Relaxed structures: AgCrP2S6

A uniaxial stress strained AgCrP2S6 along [001]. Positive strain is tensile. The atoms and the rest of the lattice relaxed, so that the only stress is the imposed one.

AgCrP2S6 (P2/c), spin-polarized, not the ground state, relaxed in r2SCAN+rVV10 (VASP):
{"group": "P2/c", "cell": {"a": 6.762, "b": 10.56, "c": 5.914, "beta": 106.0}, "sites": [["Ag", "2e", 0, 0.0621, 0.25], ["Cr", "2e", 0, 0.4176, 0.25], ["P", "4g", 0.1694, 0.2542, 0.7983], ["S", "4g", 0.2256, 0.4243, 0.9911], ["S", "4g", 0.2389, 0.2674, 0.487], ["S", "4g", 0.2838, 0.1043, 0.9843]]}

AgCrP2S6 (P2/c), spin-polarized, not the ground state, relaxed in rev-vdW-DF2 (VASP):
{"group": "P2/c", "cell": {"a": 6.697, "b": 10.575, "c": 5.905, "beta": 105.77}, "sites": [["Ag", "2e", 0, 0.0611, 0.25], ["Cr", "2e", 0, 0.4182, 0.25], ["P", "4g", 0.1721, 0.2545, 0.7975], ["S", "4g", 0.2272, 0.4265, 0.9922], ["S", "4g", 0.2401, 0.268, 0.4807], ["S", "4g", 0.2888, 0.1031, 0.9843]]}

AgCrP2S6 (P2/c), -2.4% uniaxial strain along [001], spin-polarized, not the ground state, relaxed in r2SCAN+rVV10 (VASP):
{"group": "P2/c", "cell": {"a": 6.747, "b": 10.652, "c": 5.772, "beta": 104.99}, "sites": [["Ag", "2e", 0, 0.0596, 0.25], ["Cr", "2e", 0, 0.4186, 0.25], ["P", "4g", 0.1691, 0.2547, 0.7954], ["S", "4g", 0.2271, 0.4243, 0.9875], ["S", "4g", 0.2397, 0.2683, 0.4777], ["S", "4g", 0.2845, 0.1055, 0.9808]]}

AgCrP2S6 (P2/c), -2.4% uniaxial strain along [001], spin-polarized, not the ground state, relaxed in rev-vdW-DF2 (VASP):
{"group": "P2/c", "cell": {"a": 6.677, "b": 10.664, "c": 5.764, "beta": 104.71}, "sites": [["Ag", "2e", 0, 0.0588, 0.25], ["Cr", "2e", 0, 0.4194, 0.25], ["P", "4g", 0.172, 0.2548, 0.7942], ["S", "4g", 0.2289, 0.4264, 0.9882], ["S", "4g", 0.2407, 0.269, 0.4705], ["S", "4g", 0.2897, 0.1043, 0.9812]]}

AgCrP2S6 (P2/c), -1.2% uniaxial strain along [001], spin-polarized, not the ground state, relaxed in r2SCAN+rVV10 (VASP):
{"group": "P2/c", "cell": {"a": 6.757, "b": 10.605, "c": 5.843, "beta": 105.59}, "sites": [["Ag", "2e", 0, 0.0608, 0.25], ["Cr", "2e", 0, 0.4182, 0.25], ["P", "4g", 0.1693, 0.2544, 0.7971], ["S", "4g", 0.2263, 0.4243, 0.9899], ["S", "4g", 0.2392, 0.2679, 0.4827], ["S", "4g", 0.2842, 0.1049, 0.9835]]}

AgCrP2S6 (P2/c), -1.2% uniaxial strain along [001], spin-polarized, not the ground state, relaxed in rev-vdW-DF2 (VASP):
{"group": "P2/c", "cell": {"a": 6.688, "b": 10.618, "c": 5.834, "beta": 105.27}, "sites": [["Ag", "2e", 0, 0.0597, 0.25], ["Cr", "2e", 0, 0.4188, 0.25], ["P", "4g", 0.1721, 0.2547, 0.796], ["S", "4g", 0.228, 0.4265, 0.9904], ["S", "4g", 0.2403, 0.2684, 0.4757], ["S", "4g", 0.2893, 0.1037, 0.983]]}

AgCrP2S6 (P2/c), +1.2% uniaxial strain along [001], spin-polarized, not the ground state, relaxed in r2SCAN+rVV10 (VASP):
{"group": "P2/c", "cell": {"a": 6.768, "b": 10.519, "c": 5.985, "beta": 106.43}, "sites": [["Ag", "2e", 0, 0.0633, 0.25], ["Cr", "2e", 0, 0.4171, 0.25], ["P", "4g", 0.1695, 0.254, 0.7995], ["S", "4g", 0.2248, 0.4244, 0.9924], ["S", "4g", 0.2387, 0.2669, 0.4914], ["S", "4g", 0.2837, 0.1037, 0.985]]}

AgCrP2S6 (P2/c), +1.2% uniaxial strain along [001], spin-polarized, not the ground state, relaxed in rev-vdW-DF2 (VASP):
{"group": "P2/c", "cell": {"a": 6.708, "b": 10.531, "c": 5.976, "beta": 106.24}, "sites": [["Ag", "2e", 0, 0.0625, 0.25], ["Cr", "2e", 0, 0.4177, 0.25], ["P", "4g", 0.1721, 0.2543, 0.7989], ["S", "4g", 0.2263, 0.4265, 0.9938], ["S", "4g", 0.2397, 0.2677, 0.4854], ["S", "4g", 0.2883, 0.1024, 0.9851]]}

AgCrP2S6 (P2/c), +2.4% uniaxial strain along [001], spin-polarized, not the ground state, relaxed in r2SCAN+rVV10 (VASP):
{"group": "P2/c", "cell": {"a": 6.771, "b": 10.477, "c": 6.056, "beta": 106.79}, "sites": [["Ag", "2e", 0, 0.0648, 0.25], ["Cr", "2e", 0, 0.4166, 0.25], ["P", "4g", 0.1696, 0.2538, 0.8005], ["S", "4g", 0.2242, 0.4244, 0.9932], ["S", "4g", 0.2384, 0.2665, 0.4954], ["S", "4g", 0.2833, 0.103, 0.9851]]}

AgCrP2S6 (P2/c), +2.4% uniaxial strain along [001], spin-polarized, not the ground state, relaxed in rev-vdW-DF2 (VASP):
{"group": "P2/c", "cell": {"a": 6.703, "b": 10.494, "c": 6.047, "beta": 106.78}, "sites": [["Ag", "2e", 0, 0.0639, 0.25], ["Cr", "2e", 0, 0.417, 0.25], ["P", "4g", 0.1726, 0.254, 0.8004], ["S", "4g", 0.2257, 0.4264, 0.9951], ["S", "4g", 0.24, 0.2672, 0.4902], ["S", "4g", 0.2886, 0.1016, 0.986]]}

AgCrP2S6 (P2/c), +2.4% uniaxial strain along [001], other dimensions held, spin-polarized, not the ground state, relaxed in r2SCAN+rVV10 (VASP):
{"group": "P2/c", "cell": {"a": 6.776, "b": 10.56, "c": 6.056, "beta": 106.38}, "sites": [["Ag", "2e", 0, 0.0638, 0.25], ["Cr", "2e", 0, 0.4169, 0.25], ["P", "4g", 0.169, 0.2546, 0.7988], ["S", "4g", 0.2233, 0.4243, 0.9907], ["S", "4g", 0.2373, 0.2672, 0.493], ["S", "4g", 0.2817, 0.1045, 0.9822]]}

AgCrP2S6 (P2/c), +2.4% uniaxial strain along [001], other dimensions held, spin-polarized, not the ground state, relaxed in rev-vdW-DF2 (VASP):
{"group": "P2/c", "cell": {"a": 6.709, "b": 10.575, "c": 6.047, "beta": 106.14}, "sites": [["Ag", "2e", 0, 0.0631, 0.25], ["Cr", "2e", 0, 0.4176, 0.25], ["P", "4g", 0.1718, 0.2549, 0.7981], ["S", "4g", 0.2248, 0.4264, 0.992], ["S", "4g", 0.2384, 0.268, 0.4866], ["S", "4g", 0.2866, 0.1032, 0.9819]]}
